Computed properties of YAgS2 (P3m1)

The starting structure is a calculated one from the Open Quantum Materials Database.

How was it computed?
r2SCAN: meta-GGA DFT (VASP), gave the structure
HSE06: hybrid DFT (VASP), at the r2SCAN geometry

Computing times, on virtual CPUs of a shared Intel Xeon server
Method | k-points | One run
r2SCAN (VASP) | 9×9×5 | not given
rSCAN (GPAW) | 9×9×5 | 1.9 min on 2 CPUs
rMGGAC (VASP) | 9×9×5 | not given
CAM-B3LYP (VASP) | 5×5×3 | not given
HSE06 (VASP) | 5×5×3 | not given
RPA@r2SCAN (VASP) | n/a | not given
HSE06+BSE (VASP) | 11×11×6 | not given
One run is the wall time to compute the 4-atom cell from scratch, at fixed geometry with those k-points, plus any analysis of its bands, orbitals and charges, which differs between methods. The time of a method with +BSE in its name includes its semilocal bands and screening, but not the run whose gap it borrows. The RPA's time for a cell covers about twenty starts of its program, on the primitive cell and several k-meshes, which count as one run.

The formation energy's elemental references include the S8 molecule. A mobility here is the drift mobility that phonons alone allow, with no impurities, defects or alloy disorder; a Hall mobility can be 0.6 to 2 times that. It is from the Boltzmann equation at the r2SCAN geometry, with bands fitted to a separate HSE06 run and spin–orbit coupling added. The phonons and couplings are PBEsol's, as the program for them takes no meta-GGA. The phonons are adjusted to match the speeds of sound and zone-centre vibrations of r2SCAN (VASP), and PBEsol's permittivity is lowered by a rule tuned to measured ones. In tests with r2SCAN the mobility was 0.7 to 1.2 times the highest measured one for the purest crystals (Si, Ge, GaAs and InP). Across 33 crystals this ratio was typically 1.3, as it was with PBEsol, and between 0.8 and 5 in four cases out of five. A change of under about 10% can be numerical.

Where are the atoms?
{"space_group": "P3m1 (No. 156)", "abc_angstrom": [4.031, 4.031, 6.627], "angles": [90, 90, 120], "sites": [["S", "1a", 0, 0, 0.6252], ["S", "1c", 0.6667, 0.3333, 0.1832], ["Y", "1b", 0.3333, 0.6667, 0.4184], ["Ag", "1a", 0, 0, 0.997]]}

What does the calculation predict?
Property | r2SCAN | HSE06
Band gap (eV) | 2.50 | 3.15
Formation energy (eV/atom) | −1.574 | n/a
Volume per atom (Å³) | 23.31 | n/a
Electron mobility at 300 K (mean over directions), in cm²/(V s) | 16.8 | n/a

In r2SCAN the gap is indirect; the valence edge is mainly S p and Ag d; the conduction edge is mainly Y d. CAM-B3LYP typically makes a semiconductor's gap 2.5 eV too wide. The hybrid CAM-B3LYP in the program VASP disagrees on the band gap, giving 6.00 eV. Excitons were added by the Bethe-Salpeter equation (HSE06+BSE, in VASP), on r2SCAN bands moved rigidly to the gap of HSE06. The equation's k-mesh and limited bands can put its refractive index 5% off, or 10% near the absorption edge. HSE06's gap is often 1 to 3 eV too narrow in a wide-gap crystal, and about 1 eV in a thin film, which puts the excitons too low by as much, and an index up to 15% too high. In HSE06+BSE, the mean refractive index at 589 nm is 2.79.

What is known of its stability?
At 0 K, r2SCAN finds no imaginary vibration at the zone centre. The RPA's numerical error is about 5 meV per atom in a crystal with a clear gap and 15 in one without, or at times three times that, so it doesn't resolve smaller differences. In RPA@r2SCAN (VASP), at the r2SCAN geometry, this crystal's formation energy from the elements is −1.617 eV/atom.